Relaxed structures: ZrTe

The amount of Na in ZrTe was varied, by putting it in place of one Zr atom in cells of 72, 48 and 32 atoms. In each cell the atoms and the lattice relaxed.

ZrTe (P-6m2), relaxed in vdW-DF3-opt2 (Quantum ESPRESSO):
{"group": "P-6m2", "cell": {"a": 3.772, "c": 3.887}, "sites": [["Te", "1d", "1/3", "2/3", 0.5], ["Zr", "1a", 0, 0, 0]]}

ZrTe (P-6m2), relaxed in r2SCAN+D3(BJ) (our DFT code):
{"group": "P-6m2", "cell": {"a": 3.776, "c": 3.858}, "sites": [["Te", "1d", "1/3", "2/3", 0.5], ["Zr", "1a", 0, 0, 0]]}

Na substituting for Zr in ZrTe (P-6m2), 2.78% Na, relaxed in r2SCAN (our DFT code):
{"group": "R32", "cell": {"a": 13.216, "c": 34.834}, "sites": [["Na", "3a", 0, 0, 0], ["Te", "9e", 0, 0.1668, 0.5], ["Te", "9e", 0, 0.6659, 0.5], ["Te", "18f", 0.0001, 0.1679, 0.0566], ["Te", "18f", 0.0001, 0.6685, 0.9448], ["Te", "18f", 0.0006, 0.1673, 0.1667], ["Te", "18f", 0.0016, 0.1669, 0.3891], ["Te", "18f", 0.0017, 0.1669, 0.2775], ["Zr", "6c", 0, 0, 0.1113], ["Zr", "6c", 0, 0, 0.222], ["Zr", "6c", 0, 0, 0.3333], ["Zr", "6c", 0, 0, 0.4446], ["Zr", "9d", 0, 0.5009, 0], ["Zr", "18f", 0.0001, 0.5014, 0.1113], ["Zr", "18f", 0.0005, 0.4989, 0.4444], ["Zr", "18f", 0.0006, 0.4996, 0.2223], ["Zr", "18f", 0.0036, 0.4996, 0.3333]]}

Na substituting for Zr in ZrTe (P-6m2), 2.78% Na, relaxed in PBEsol (our DFT code):
{"group": "R32", "cell": {"a": 12.981, "c": 34.667}, "sites": [["Na", "3a", 0, 0, 0], ["Te", "9e", 0, 0.1669, 0.5], ["Te", "9e", 0, 0.6659, 0.5], ["Te", "18f", 0.0001, 0.1676, 0.0566], ["Te", "18f", 0.0001, 0.6685, 0.9448], ["Te", "18f", 0.0006, 0.1673, 0.1667], ["Te", "18f", 0.0015, 0.1669, 0.3892], ["Te", "18f", 0.0016, 0.1669, 0.2775], ["Zr", "6c", 0, 0, 0.1113], ["Zr", "6c", 0, 0, 0.222], ["Zr", "6c", 0, 0, 0.3333], ["Zr", "6c", 0, 0, 0.4446], ["Zr", "9d", 0, 0.5007, 0], ["Zr", "18f", 0.0001, 0.5014, 0.1113], ["Zr", "18f", 0.0005, 0.4989, 0.4445], ["Zr", "18f", 0.0006, 0.4996, 0.2222], ["Zr", "18f", 0.0031, 0.4993, 0.3333]]}

Na substituting for Zr in ZrTe (P-6m2), 2.78% Na, relaxed in r2SCAN+D3(BJ) (our DFT code):
{"group": "R32", "cell": {"a": 13.113, "c": 34.732}, "sites": [["Na", "3a", 0, 0, 0], ["Te", "9e", 0, 0.1668, 0.5], ["Te", "9e", 0, 0.6659, 0.5], ["Te", "18f", 0.0001, 0.1675, 0.0565], ["Te", "18f", 0.0001, 0.6684, 0.9448], ["Te", "18f", 0.0006, 0.1673, 0.1667], ["Te", "18f", 0.0015, 0.1669, 0.3891], ["Te", "18f", 0.0016, 0.1669, 0.2775], ["Zr", "6c", 0, 0, 0.1113], ["Zr", "6c", 0, 0, 0.222], ["Zr", "6c", 0, 0, 0.3333], ["Zr", "6c", 0, 0, 0.4446], ["Zr", "9d", 0, 0.5009, 0], ["Zr", "18f", 0.0001, 0.5014, 0.1113], ["Zr", "18f", 0.0004, 0.4988, 0.4444], ["Zr", "18f", 0.0005, 0.4995, 0.2223], ["Zr", "18f", 0.0033, 0.4996, 0.3333]]}

Na substituting for Zr in ZrTe (P-6m2), 4.17% Na, relaxed in r2SCAN (our DFT code):
{"group": "R32", "cell": {"a": 13.238, "c": 23.216}, "sites": [["Na", "3a", 0, 0, 0], ["Te", "18f", 0.0005, 0.6682, 0.9172], ["Te", "18f", 0.0006, 0.1685, 0.0848], ["Te", "18f", 0.0012, 0.1667, 0.4169], ["Te", "18f", 0.0016, 0.167, 0.2497], ["Zr", "3b", 0, 0, 0.5], ["Zr", "6c", 0, 0, 0.1665], ["Zr", "6c", 0, 0, 0.3332], ["Zr", "9d", 0, 0.5007, 0], ["Zr", "9e", 0, 0.4979, 0.5], ["Zr", "18f", 0.0008, 0.5006, 0.167], ["Zr", "18f", 0.0038, 0.5, 0.3334]]}

Na substituting for Zr in ZrTe (P-6m2), 4.17% Na, relaxed in PBEsol (our DFT code):
{"group": "R32", "cell": {"a": 13.005, "c": 23.099}, "sites": [["Na", "3a", 0, 0, 0], ["Te", "18f", 0.0005, 0.6682, 0.9172], ["Te", "18f", 0.0006, 0.1683, 0.0848], ["Te", "18f", 0.0011, 0.1667, 0.4169], ["Te", "18f", 0.0015, 0.167, 0.2497], ["Zr", "3b", 0, 0, 0.5], ["Zr", "6c", 0, 0, 0.1666], ["Zr", "6c", 0, 0, 0.3332], ["Zr", "9d", 0, 0.5005, 0], ["Zr", "9e", 0, 0.498, 0.5], ["Zr", "18f", 0.0008, 0.5007, 0.1669], ["Zr", "18f", 0.0034, 0.4997, 0.3334]]}

Na substituting for Zr in ZrTe (P-6m2), 4.17% Na, relaxed in r2SCAN+D3(BJ) (our DFT code):
{"group": "R32", "cell": {"a": 13.134, "c": 23.146}, "sites": [["Na", "3a", 0, 0, 0], ["Te", "18f", 0.0005, 0.1681, 0.0846], ["Te", "18f", 0.0005, 0.6682, 0.9172], ["Te", "18f", 0.0012, 0.1668, 0.4169], ["Te", "18f", 0.0015, 0.167, 0.2497], ["Zr", "3b", 0, 0, 0.5], ["Zr", "6c", 0, 0, 0.1665], ["Zr", "6c", 0, 0, 0.3332], ["Zr", "9d", 0, 0.5007, 0], ["Zr", "9e", 0, 0.4979, 0.5], ["Zr", "18f", 0.0006, 0.5005, 0.167], ["Zr", "18f", 0.0036, 0.5, 0.3334]]}

Na substituting for Zr in ZrTe (P-6m2), 6.25% Na, relaxed in r2SCAN (our DFT code):
{"group": "Fmm2", "cell": {"a": 15.336, "b": 15.467, "c": 13.268}, "sites": [["Na", "4a", 0, 0, 0.9986], ["Te", "8c", 0, 0.1234, 0.3322], ["Te", "8c", 0, 0.1274, 0.8305], ["Te", "16e", 0.1239, 0.1265, 0.5825], ["Te", "16e", 0.126, 0.1269, 0.0844], ["Te", "16e", 0.2481, 0.1248, 0.835], ["Zr", "4a", 0, 0, 0.5004], ["Zr", "8b", 0.25, 0.25, 0.0021], ["Zr", "8c", 0, 0.2489, 0.9984], ["Zr", "8d", 0.1258, 0, 0.7451], ["Zr", "8d", 0.1292, 0, 0.2529], ["Zr", "8d", 0.2466, 0, 0.5026], ["Zr", "16e", 0.125, 0.2491, 0.2498]]}

Na substituting for Zr in ZrTe (P-6m2), 6.25% Na, relaxed in PBEsol (our DFT code):
{"group": "Fmm2", "cell": {"a": 15.061, "b": 15.39, "c": 13.034}, "sites": [["Na", "4a", 0, 0, 0.9985], ["Te", "8c", 0, 0.1234, 0.3324], ["Te", "8c", 0, 0.1273, 0.8308], ["Te", "16e", 0.124, 0.1265, 0.5827], ["Te", "16e", 0.1258, 0.1268, 0.0842], ["Te", "16e", 0.2482, 0.1248, 0.8348], ["Zr", "4a", 0, 0, 0.5006], ["Zr", "8b", 0.25, 0.25, 0.002], ["Zr", "8c", 0, 0.249, 0.9985], ["Zr", "8d", 0.1255, 0, 0.7456], ["Zr", "8d", 0.1288, 0, 0.2523], ["Zr", "8d", 0.2471, 0, 0.5025], ["Zr", "16e", 0.1249, 0.2491, 0.2498]]}

Na substituting for Zr in ZrTe (P-6m2), 6.25% Na, relaxed in vdW-DF3-opt2 (Quantum ESPRESSO):
{"group": "Fmm2", "cell": {"a": 15.213, "b": 15.515, "c": 13.162}, "sites": [["Na", "4a", 0, 0, 0.9984], ["Te", "8c", 0, 0.1235, 0.3324], ["Te", "8c", 0, 0.1273, 0.8308], ["Te", "16e", 0.1239, 0.1265, 0.5827], ["Te", "16e", 0.1257, 0.1267, 0.0841], ["Te", "16e", 0.2482, 0.1249, 0.8349], ["Zr", "4a", 0, 0, 0.5006], ["Zr", "8b", 0.25, 0.25, 0.0022], ["Zr", "8c", 0, 0.2489, 0.9985], ["Zr", "8d", 0.1256, 0, 0.7455], ["Zr", "8d", 0.1289, 0, 0.2525], ["Zr", "8d", 0.247, 0, 0.5026], ["Zr", "16e", 0.1249, 0.2491, 0.2497]]}

Na substituting for Zr in ZrTe (P-6m2), 6.25% Na, relaxed in r2SCAN+D3(BJ) (our DFT code):
{"group": "Fmm2", "cell": {"a": 15.214, "b": 15.421, "c": 13.163}, "sites": [["Na", "4a", 0, 0, 0.9986], ["Te", "8c", 0, 0.1234, 0.3322], ["Te", "8c", 0, 0.1271, 0.8309], ["Te", "16e", 0.1239, 0.1264, 0.5826], ["Te", "16e", 0.1257, 0.1267, 0.0841], ["Te", "16e", 0.2481, 0.1248, 0.8349], ["Zr", "4a", 0, 0, 0.5004], ["Zr", "8b", 0.25, 0.25, 0.0021], ["Zr", "8c", 0, 0.249, 0.9985], ["Zr", "8d", 0.1258, 0, 0.7454], ["Zr", "8d", 0.129, 0, 0.2526], ["Zr", "8d", 0.2469, 0, 0.5025], ["Zr", "16e", 0.1249, 0.2492, 0.2498]]}

Na substituting for Zr in ZrTe (P-6m2), 6.25% Na, relaxed in HSE06 (our DFT code):
{"group": "Fmm2", "cell": {"a": 15.185, "b": 15.417, "c": 13.137}, "sites": [["Na", "4a", 0, 0, 0.9985], ["Te", "8c", 0, 0.1232, 0.3321], ["Te", "8c", 0, 0.1273, 0.831], ["Te", "16e", 0.124, 0.1264, 0.5827], ["Te", "16e", 0.1257, 0.127, 0.0842], ["Te", "16e", 0.2481, 0.1248, 0.8349], ["Zr", "4a", 0, 0, 0.5005], ["Zr", "8b", 0.25, 0.25, 0.002], ["Zr", "8c", 0, 0.2492, 0.9985], ["Zr", "8d", 0.1258, 0, 0.7455], ["Zr", "8d", 0.1293, 0, 0.2526], ["Zr", "8d", 0.247, 0, 0.5024], ["Zr", "16e", 0.1248, 0.2492, 0.2498]]}
